Relaxed structures: Sc4InN5

In Sc4InN5, every Sc atom was replaced by Al, Ga or Y. Each began in the structure of Sc4InN5, and the atoms and the lattice relaxed within its symmetry.

Ga4InN5 (R-3m), relaxed in r2SCAN (VASP):
{"group": "R-3m", "cell": {"a": 3.05, "c": 37.492}, "sites": [["Ga", "6c", 0, 0, 0.097], ["Ga", "6c", 0, 0, 0.301], ["In", "3b", 0, 0, 0.5], ["N", "3a", 0, 0, 0], ["N", "6c", 0, 0, 0.205], ["N", "6c", 0, 0, 0.398]]}

Y4InN5 (R-3m), relaxed in r2SCAN (VASP):
{"group": "R-3m", "cell": {"a": 3.447, "c": 41.532}, "sites": [["In", "3b", 0, 0, 0.5], ["N", "3a", 0, 0, 0], ["N", "6c", 0, 0, 0.1986], ["N", "6c", 0, 0, 0.4015], ["Y", "6c", 0, 0, 0.1024], ["Y", "6c", 0, 0, 0.2992]]}

Ga4InN5 (R-3m), held on the lattice of Sc4InN5, relaxed in r2SCAN (VASP):
{"group": "R-3m", "cell": {"a": 3.219, "c": 39.15}, "sites": [["Ga", "6c", 0, 0, 0.0973], ["Ga", "6c", 0, 0, 0.3009], ["In", "3b", 0, 0, 0.5], ["N", "3a", 0, 0, 0], ["N", "6c", 0, 0, 0.2046], ["N", "6c", 0, 0, 0.3982]]}

Ga4InN5 (R-3m), held on the lattice of Sc4InN5, relaxed in PBEsol (VASP):
{"group": "R-3m", "cell": {"a": 3.198, "c": 38.848}, "sites": [["Ga", "6c", 0, 0, 0.0973], ["Ga", "6c", 0, 0, 0.3009], ["In", "3b", 0, 0, 0.5], ["N", "3a", 0, 0, 0], ["N", "6c", 0, 0, 0.2047], ["N", "6c", 0, 0, 0.3982]]}
